Relaxed structures: C4H8CuN2O4

Hydrostatic pressure was applied to C4H8CuN2O4. The atoms and the lattice relaxed at each pressure.

C4H8CuN2O4 (P21/c), spin-polarized, relaxed in HSE06+D3 (VASP):
{"group": "P2_1/c", "cell": {"a": 9.395, "b": 5.077, "c": 14.075, "beta": 110.63}, "sites": [["C", "4e", 0.0653, 0.6317, 0.8623], ["C", "4e", 0.1279, 0.1359, 0.4039], ["C", "4e", 0.3171, 0.6248, 0.5859], ["C", "4e", 0.4061, 0.1191, 0.1346], ["Cu", "4e", 0.2728, 0.5361, 0.7704], ["H", "4e", 0.0373, 0.2193, 0.8747], ["H", "4e", 0.1564, 0.1307, 0.4859], ["H", "4e", 0.1834, 0.6093, 0.1298], ["H", "4e", 0.2116, 0.5567, 0.5284], ["H", "4e", 0.2404, 0.099, 0.8479], ["H", "4e", 0.3551, 0.2147, 0.4376], ["H", "4e", 0.3634, 0.5878, 0.194], ["H", "4e", 0.3806, 0.7365, 0.5479], ["N", "4e", 0.2577, 0.2134, 0.3753], ["N", "4e", 0.279, 0.7202, 0.1611], ["O", "4e", 0.0456, 0.2204, 0.62], ["O", "4e", 0.134, 0.7459, 0.3111], ["O", "4e", 0.3976, 0.1884, 0.2199], ["O", "4e", 0.4788, 0.2442, 0.091]]}

C4H8CuN2O4 (P21/c), spin-polarized, relaxed in rVV10 (our DFT code):
{"group": "P2_1/c", "cell": {"a": 9.395, "b": 5.097, "c": 14.11, "beta": 110.29}, "sites": [["C", "4e", 0.0613, 0.6309, 0.8627], ["C", "4e", 0.1244, 0.1386, 0.4034], ["C", "4e", 0.3177, 0.626, 0.5821], ["C", "4e", 0.4052, 0.122, 0.1298], ["Cu", "4e", 0.2692, 0.5351, 0.7671], ["H", "4e", 0.0338, 0.2154, 0.8744], ["H", "4e", 0.1545, 0.1351, 0.4859], ["H", "4e", 0.1845, 0.6038, 0.1276], ["H", "4e", 0.2113, 0.5628, 0.524], ["H", "4e", 0.2377, 0.0959, 0.8456], ["H", "4e", 0.3538, 0.2151, 0.4354], ["H", "4e", 0.3664, 0.5884, 0.1927], ["H", "4e", 0.3833, 0.7389, 0.545], ["N", "4e", 0.2551, 0.2153, 0.3731], ["N", "4e", 0.2798, 0.7184, 0.1588], ["O", "4e", 0.0491, 0.2211, 0.6176], ["O", "4e", 0.1283, 0.7439, 0.3095], ["O", "4e", 0.3987, 0.1911, 0.2168], ["O", "4e", 0.4754, 0.248, 0.5846]]}

C4H8CuN2O4 (P21/c), spin-polarized, relaxed in r2SCAN+D3(BJ) (our DFT code):
{"group": "P2_1/c", "cell": {"a": 9.313, "b": 5.052, "c": 14.019, "beta": 111.71}, "sites": [["C", "4e", 0.0638, 0.6349, 0.8618], ["C", "4e", 0.1301, 0.1326, 0.4055], ["C", "4e", 0.3153, 0.6218, 0.584], ["C", "4e", 0.4069, 0.122, 0.1353], ["Cu", "4e", 0.2699, 0.537, 0.7685], ["H", "4e", 0.0386, 0.2196, 0.8788], ["H", "4e", 0.1653, 0.1218, 0.4887], ["H", "4e", 0.1778, 0.6108, 0.1253], ["H", "4e", 0.2085, 0.5522, 0.5249], ["H", "4e", 0.2394, 0.1, 0.8464], ["H", "4e", 0.3596, 0.2149, 0.4375], ["H", "4e", 0.361, 0.587, 0.1925], ["H", "4e", 0.3797, 0.7347, 0.5466], ["N", "4e", 0.2589, 0.2119, 0.3747], ["N", "4e", 0.2754, 0.721, 0.1586], ["O", "4e", 0.0462, 0.2257, 0.6192], ["O", "4e", 0.1291, 0.7439, 0.3079], ["O", "4e", 0.3982, 0.1901, 0.2211], ["O", "4e", 0.4817, 0.2482, 0.0932]]}

C4H8CuN2O4 (P21/c), at 2 GPa, spin-polarized, relaxed in HSE06+D3 (VASP):
{"group": "P2_1/c", "cell": {"a": 9.23, "b": 4.978, "c": 13.76, "beta": 112.43}, "sites": [["C", "4e", 0.0652, 0.6313, 0.8636], ["C", "4e", 0.133, 0.1387, 0.4079], ["C", "4e", 0.3207, 0.6293, 0.582], ["C", "4e", 0.4132, 0.1172, 0.134], ["Cu", "4e", 0.2691, 0.5307, 0.7668], ["H", "4e", 0.0395, 0.2126, 0.8828], ["H", "4e", 0.1699, 0.6194, 0.1183], ["H", "4e", 0.1723, 0.1265, 0.493], ["H", "4e", 0.2159, 0.5575, 0.5182], ["H", "4e", 0.2348, 0.0877, 0.8447], ["H", "4e", 0.3522, 0.5745, 0.1907], ["H", "4e", 0.3624, 0.2306, 0.4377], ["H", "4e", 0.3878, 0.7492, 0.5477], ["N", "4e", 0.2586, 0.2228, 0.3745], ["N", "4e", 0.2721, 0.7204, 0.1551], ["O", "4e", 0.0427, 0.226, 0.6145], ["O", "4e", 0.1271, 0.7485, 0.3066], ["O", "4e", 0.3994, 0.1954, 0.2185], ["O", "4e", 0.4931, 0.2383, 0.0929]]}

C4H8CuN2O4 (P21/c), at 2 GPa, spin-polarized, relaxed in rVV10 (our DFT code):
{"group": "P2_1/c", "cell": {"a": 9.265, "b": 5.002, "c": 13.829, "beta": 112.69}, "sites": [["C", "4e", 0.0639, 0.6278, 0.8643], ["C", "4e", 0.1338, 0.1429, 0.4083], ["C", "4e", 0.3235, 0.6348, 0.5795], ["C", "4e", 0.4143, 0.1159, 0.1307], ["Cu", "4e", 0.2646, 0.528, 0.7627], ["H", "4e", 0.0404, 0.2068, 0.8855], ["H", "4e", 0.167, 0.6191, 0.114], ["H", "4e", 0.1789, 0.1291, 0.4939], ["H", "4e", 0.2196, 0.5683, 0.5129], ["H", "4e", 0.2319, 0.0823, 0.8413], ["H", "4e", 0.3501, 0.5708, 0.1897], ["H", "4e", 0.3636, 0.2359, 0.4342], ["H", "4e", 0.3938, 0.7406, 0.0489], ["N", "4e", 0.2573, 0.2275, 0.3716], ["N", "4e", 0.2706, 0.7186, 0.1525], ["O", "4e", 0.0415, 0.2245, 0.6107], ["O", "4e", 0.1211, 0.7498, 0.8042], ["O", "4e", 0.4002, 0.1972, 0.2157], ["O", "4e", 0.4935, 0.2391, 0.0891]]}

C4H8CuN2O4 (P21/c), at 2 GPa, spin-polarized, relaxed in r2SCAN+D3(BJ) (our DFT code):
{"group": "P2_1/c", "cell": {"a": 9.182, "b": 4.967, "c": 13.677, "beta": 113.72}, "sites": [["C", "4e", 0.0654, 0.6297, 0.8637], ["C", "4e", 0.1382, 0.1391, 0.4101], ["C", "4e", 0.3236, 0.6322, 0.5806], ["C", "4e", 0.4168, 0.1156, 0.1349], ["Cu", "4e", 0.2641, 0.5281, 0.7629], ["H", "4e", 0.0446, 0.2102, 0.8897], ["H", "4e", 0.1597, 0.631, 0.1094], ["H", "4e", 0.1884, 0.1196, 0.4966], ["H", "4e", 0.2208, 0.5613, 0.5119], ["H", "4e", 0.2309, 0.0851, 0.8405], ["H", "4e", 0.3423, 0.5691, 0.1881], ["H", "4e", 0.3669, 0.2394, 0.435], ["H", "4e", 0.3943, 0.742, 0.0511], ["N", "4e", 0.259, 0.2264, 0.372], ["N", "4e", 0.266, 0.7224, 0.151], ["O", "4e", 0.0389, 0.2268, 0.6111], ["O", "4e", 0.1206, 0.7474, 0.8024], ["O", "4e", 0.3997, 0.1968, 0.2185], ["O", "4e", 0.4997, 0.2352, 0.0958]]}

C4H8CuN2O4 (P21/c), at 4 GPa, spin-polarized, relaxed in HSE06+D3 (VASP):
{"group": "P2_1/c", "cell": {"a": 9.306, "b": 4.864, "c": 13.358, "beta": 114.78}, "sites": [["C", "4e", 0.0745, 0.6228, 0.8661], ["C", "4e", 0.1459, 0.1521, 0.4124], ["C", "4e", 0.3532, 0.6529, 0.5873], ["C", "4e", 0.4256, 0.1208, 0.1344], ["Cu", "4e", 0.2513, 0.502, 0.751], ["H", "4e", 0.0518, 0.1967, 0.8891], ["H", "4e", 0.128, 0.7397, 0.5671], ["H", "4e", 0.1961, 0.1392, 0.5018], ["H", "4e", 0.2374, 0.0632, 0.8438], ["H", "4e", 0.263, 0.5605, 0.1565], ["H", "4e", 0.3002, 0.6353, 0.498], ["H", "4e", 0.372, 0.2387, 0.4346], ["H", "4e", 0.4464, 0.695, 0.1078], ["N", "4e", 0.239, 0.7423, 0.629], ["N", "4e", 0.2617, 0.2401, 0.3719], ["O", "4e", 0.0202, 0.2322, 0.6028], ["O", "4e", 0.1198, 0.7342, 0.7975], ["O", "4e", 0.3817, 0.2311, 0.2039], ["O", "4e", 0.4807, 0.731, 0.3975]]}

C4H8CuN2O4 (P21/c), at 4 GPa, spin-polarized, relaxed in rVV10 (our DFT code):
{"group": "P2_1/c", "cell": {"a": 9.343, "b": 4.867, "c": 13.475, "beta": 114.68}, "sites": [["C", "4e", 0.0736, 0.6184, 0.8676], ["C", "4e", 0.1455, 0.1594, 0.4127], ["C", "4e", 0.3547, 0.6591, 0.5874], ["C", "4e", 0.4263, 0.119, 0.1322], ["Cu", "4e", 0.2497, 0.0005, 0.2497], ["H", "4e", 0.0521, 0.1863, 0.8883], ["H", "4e", 0.1257, 0.7377, 0.5654], ["H", "4e", 0.196, 0.1492, 0.5019], ["H", "4e", 0.2416, 0.0564, 0.8449], ["H", "4e", 0.2588, 0.5572, 0.1554], ["H", "4e", 0.3048, 0.65, 0.4982], ["H", "4e", 0.3743, 0.2369, 0.4343], ["H", "4e", 0.4483, 0.687, 0.1123], ["N", "4e", 0.2368, 0.7434, 0.628], ["N", "4e", 0.2632, 0.2438, 0.3718], ["O", "4e", 0.0196, 0.2293, 0.5993], ["O", "4e", 0.1163, 0.7335, 0.7975], ["O", "4e", 0.3835, 0.2341, 0.2023], ["O", "4e", 0.4805, 0.73, 0.4008]]}

C4H8CuN2O4 (P21/c), at 4 GPa, spin-polarized, relaxed in r2SCAN+D3(BJ) (our DFT code):
{"group": "P2_1/c", "cell": {"a": 9.24, "b": 4.829, "c": 13.334, "beta": 115.13}, "sites": [["C", "4e", 0.0724, 0.6169, 0.8659], ["C", "4e", 0.148, 0.1581, 0.4136], ["C", "4e", 0.352, 0.658, 0.5864], ["C", "4e", 0.4275, 0.1168, 0.1342], ["Cu", "4e", 0.25, 0.5002, 0.7501], ["H", "4e", 0.0553, 0.1857, 0.8925], ["H", "4e", 0.1242, 0.7439, 0.5661], ["H", "4e", 0.2024, 0.1404, 0.5032], ["H", "4e", 0.2397, 0.0579, 0.8429], ["H", "4e", 0.2605, 0.5575, 0.1572], ["H", "4e", 0.2976, 0.6403, 0.4968], ["H", "4e", 0.3758, 0.2434, 0.4341], ["H", "4e", 0.4447, 0.6858, 0.1074], ["N", "4e", 0.2364, 0.7444, 0.6288], ["N", "4e", 0.2637, 0.244, 0.3713], ["O", "4e", 0.0225, 0.2258, 0.6023], ["O", "4e", 0.1151, 0.73, 0.7958], ["O", "4e", 0.3847, 0.2298, 0.2042], ["O", "4e", 0.4774, 0.7257, 0.3975]]}

C4H8CuN2O4 (P21/c), at 6 GPa, spin-polarized, relaxed in HSE06+D3 (VASP):
{"group": "P2_1/c", "cell": {"a": 9.189, "b": 4.808, "c": 13.231, "beta": 115.25}, "sites": [["C", "4e", 0.0719, 0.6197, 0.866], ["C", "4e", 0.1472, 0.155, 0.4144], ["C", "4e", 0.3527, 0.6544, 0.5855], ["C", "4e", 0.4278, 0.1206, 0.1336], ["Cu", "4e", 0.2504, 0.0002, 0.2502], ["H", "4e", 0.0535, 0.1899, 0.8947], ["H", "4e", 0.1254, 0.7458, 0.5655], ["H", "4e", 0.2025, 0.1352, 0.5046], ["H", "4e", 0.2344, 0.0576, 0.8422], ["H", "4e", 0.265, 0.5579, 0.1575], ["H", "4e", 0.2974, 0.6355, 0.4953], ["H", "4e", 0.3744, 0.2474, 0.4349], ["H", "4e", 0.4465, 0.6907, 0.1055], ["N", "4e", 0.2385, 0.7442, 0.6284], ["N", "4e", 0.2616, 0.2449, 0.3718], ["O", "4e", 0.0234, 0.2303, 0.6021], ["O", "4e", 0.1152, 0.732, 0.7958], ["O", "4e", 0.3853, 0.2325, 0.2043], ["O", "4e", 0.4776, 0.7317, 0.3988]]}

C4H8CuN2O4 (P21/c), at 6 GPa, spin-polarized, relaxed in rVV10 (our DFT code):
{"group": "P2_1/c", "cell": {"a": 9.236, "b": 4.814, "c": 13.353, "beta": 115.07}, "sites": [["C", "4e", 0.0714, 0.6171, 0.8678], ["C", "4e", 0.146, 0.1617, 0.4141], ["C", "4e", 0.354, 0.6613, 0.5858], ["C", "4e", 0.4286, 0.1173, 0.1322], ["Cu", "4e", 0.2499, 0.0001, 0.2499], ["H", "4e", 0.0523, 0.1807, 0.8911], ["H", "4e", 0.1234, 0.7431, 0.5646], ["H", "4e", 0.1991, 0.1487, 0.5042], ["H", "4e", 0.2407, 0.0527, 0.8442], ["H", "4e", 0.2602, 0.5529, 0.1563], ["H", "4e", 0.3006, 0.6481, 0.4957], ["H", "4e", 0.3767, 0.2415, 0.4355], ["H", "4e", 0.4476, 0.6812, 0.1087], ["N", "4e", 0.2364, 0.7464, 0.6278], ["N", "4e", 0.2637, 0.2463, 0.3723], ["O", "4e", 0.0227, 0.229, 0.5987], ["O", "4e", 0.113, 0.7336, 0.7967], ["O", "4e", 0.3871, 0.2337, 0.2034], ["O", "4e", 0.4773, 0.7293, 0.4013]]}

C4H8CuN2O4 (P21/c), at 6 GPa, spin-polarized, relaxed in r2SCAN+D3(BJ) (our DFT code):
{"group": "P2_1/c", "cell": {"a": 9.13, "b": 4.786, "c": 13.198, "beta": 115.49}, "sites": [["C", "4e", 0.0702, 0.6157, 0.8664], ["C", "4e", 0.1481, 0.16, 0.4152], ["C", "4e", 0.3516, 0.6598, 0.5847], ["C", "4e", 0.4298, 0.1155, 0.1337], ["Cu", "4e", 0.2501, 0.5003, 0.7501], ["H", "4e", 0.0552, 0.1814, 0.8962], ["H", "4e", 0.1231, 0.7464, 0.0658], ["H", "4e", 0.2062, 0.139, 0.5058], ["H", "4e", 0.2359, 0.0542, 0.841], ["H", "4e", 0.2652, 0.5537, 0.1594], ["H", "4e", 0.2931, 0.638, 0.4941], ["H", "4e", 0.3771, 0.2483, 0.9346], ["H", "4e", 0.4445, 0.6818, 0.1031], ["N", "4e", 0.2373, 0.7482, 0.6291], ["N", "4e", 0.263, 0.2475, 0.3712], ["O", "4e", 0.0252, 0.2259, 0.6011], ["O", "4e", 0.1118, 0.7296, 0.7951], ["O", "4e", 0.3884, 0.2291, 0.2052], ["O", "4e", 0.4747, 0.7257, 0.3987]]}
